Relaxed structures: Mn2FeGe3

One point defect at a time was put into Mn2FeGe3: Ge-on-Fe antisite; Ge vacancy (site 1 of 2). The perfect cell has 36 atoms. Its lattice was held, and the atoms relaxed.

Mn2FeGe3 (Cmmm), spin-polarized, relaxed in r2SCAN+rVV10:
{"group": "Cmmm", "cell": {"a": 5.043, "b": 8.583, "c": 4.077}, "sites": [["Fe", "2a", 0, 0, 0], ["Ge", "2b", 0, 0.5, 0], ["Ge", "4j", 0, 0.1653, 0.5], ["Mn", "4e", 0.25, 0.25, 0]]}

A neutral Ge-on-Fe antisite in Mn2FeGe3 (Cmmm), 36-atom cell, spin-polarized, relaxed in r2SCAN:
{"group": "Cmmm", "cell": {"a": 8.607, "b": 15.17, "c": 8.187}, "sites": [["Fe", "2d", 0, 0, 0.5], ["Fe", "4i", 0, 0.3378, 0], ["Fe", "4j", 0, 0.3321, 0.5], ["Ge", "2a", 0, 0, 0], ["Ge", "2b", 0, 0.5, 0], ["Ge", "2c", 0, 0.5, 0.5], ["Ge", "4i", 0, 0.1761, 0], ["Ge", "4j", 0, 0.1665, 0.5], ["Ge", "8o", 0.1815, 0, 0.2605], ["Ge", "16r", 0.1647, 0.3337, 0.2505], ["Mn", "4e", 0.25, 0.25, 0], ["Mn", "4f", 0.25, 0.25, 0.5], ["Mn", "8p", 0.2449, 0.0826, 0], ["Mn", "8q", 0.2479, 0.4156, 0.5]]}

A neutral Ge-on-Fe antisite in Mn2FeGe3 (Cmmm), 36-atom cell, spin-polarized, relaxed in PBEsol:
{"group": "Cmmm", "cell": {"a": 8.536, "b": 15.043, "c": 7.999}, "sites": [["Fe", "2d", 0, 0, 0.5], ["Fe", "4i", 0, 0.3387, 0], ["Fe", "4j", 0, 0.3319, 0.5], ["Ge", "2a", 0, 0, 0], ["Ge", "2b", 0, 0.5, 0], ["Ge", "2c", 0, 0.5, 0.5], ["Ge", "4i", 0, 0.1775, 0], ["Ge", "4j", 0, 0.1662, 0.5], ["Ge", "8o", 0.1835, 0, 0.2613], ["Ge", "16r", 0.1671, 0.333, 0.2493], ["Mn", "4e", 0.25, 0.25, 0], ["Mn", "4f", 0.25, 0.25, 0.5], ["Mn", "8p", 0.241, 0.0825, 0], ["Mn", "8q", 0.2474, 0.415, 0.5]]}

A neutral Ge-on-Fe antisite in Mn2FeGe3 (Cmmm), 36-atom cell, spin-polarized, relaxed in r2SCAN+rVV10:
{"group": "Cmmm", "cell": {"a": 8.583, "b": 15.128, "c": 8.155}, "sites": [["Fe", "2d", 0, 0, 0.5], ["Fe", "4i", 0, 0.3378, 0], ["Fe", "4j", 0, 0.3322, 0.5], ["Ge", "2a", 0, 0, 0], ["Ge", "2b", 0, 0.5, 0], ["Ge", "2c", 0, 0.5, 0.5], ["Ge", "4i", 0, 0.1759, 0], ["Ge", "4j", 0, 0.1666, 0.5], ["Ge", "8o", 0.1815, 0, 0.2604], ["Ge", "16r", 0.1649, 0.3336, 0.2506], ["Mn", "4e", 0.25, 0.25, 0], ["Mn", "4f", 0.25, 0.25, 0.5], ["Mn", "8p", 0.2448, 0.0827, 0], ["Mn", "8q", 0.248, 0.4156, 0.5]]}

A neutral Ge vacancy (site 1 of 2) in Mn2FeGe3 (Cmmm), 36-atom cell, spin-polarized, relaxed in r2SCAN:
{"group": "Cmmm", "cell": {"a": 8.607, "b": 15.17, "c": 8.187}, "sites": [["Fe", "2b", 0, 0.5, 0], ["Fe", "2c", 0, 0.5, 0.5], ["Fe", "4i", 0, 0.1688, 0], ["Fe", "4j", 0, 0.1668, 0.5], ["Ge", "2d", 0, 0, 0.5], ["Ge", "4i", 0, 0.3335, 0], ["Ge", "4j", 0, 0.3334, 0.5], ["Ge", "8o", 0.1687, 0.5, 0.2495], ["Ge", "16r", 0.161, 0.164, 0.2491], ["Mn", "4e", 0.25, 0.25, 0], ["Mn", "4f", 0.25, 0.25, 0.5], ["Mn", "8p", 0.2495, 0.0837, 0], ["Mn", "8q", 0.2497, 0.4166, 0.5]]}

A neutral Ge vacancy (site 1 of 2) in Mn2FeGe3 (Cmmm), 36-atom cell, spin-polarized, relaxed in PBEsol:
{"group": "Cmmm", "cell": {"a": 8.536, "b": 15.043, "c": 7.999}, "sites": [["Fe", "2b", 0, 0.5, 0], ["Fe", "2c", 0, 0.5, 0.5], ["Fe", "4i", 0, 0.1689, 0], ["Fe", "4j", 0, 0.1667, 0.5], ["Ge", "2d", 0, 0, 0.5], ["Ge", "4i", 0, 0.3338, 0], ["Ge", "4j", 0, 0.3333, 0.5], ["Ge", "8o", 0.1706, 0.5, 0.2492], ["Ge", "16r", 0.1646, 0.1652, 0.2492], ["Mn", "4e", 0.25, 0.25, 0], ["Mn", "4f", 0.25, 0.25, 0.5], ["Mn", "8p", 0.2497, 0.4161, 0], ["Mn", "8q", 0.2498, 0.4166, 0.5]]}

A neutral Ge vacancy (site 1 of 2) in Mn2FeGe3 (Cmmm), 36-atom cell, spin-polarized, relaxed in r2SCAN+rVV10:
{"group": "Cmmm", "cell": {"a": 8.583, "b": 15.128, "c": 8.155}, "sites": [["Fe", "2b", 0, 0.5, 0], ["Fe", "2c", 0, 0.5, 0.5], ["Fe", "4i", 0, 0.1686, 0], ["Fe", "4j", 0, 0.1668, 0.5], ["Ge", "2d", 0, 0, 0.5], ["Ge", "4i", 0, 0.3336, 0], ["Ge", "4j", 0, 0.3334, 0.5], ["Ge", "8o", 0.169, 0.5, 0.2495], ["Ge", "16r", 0.1614, 0.1642, 0.2491], ["Mn", "4e", 0.25, 0.25, 0], ["Mn", "4f", 0.25, 0.25, 0.5], ["Mn", "8p", 0.2493, 0.0836, 0], ["Mn", "8q", 0.2496, 0.4166, 0.5]]}
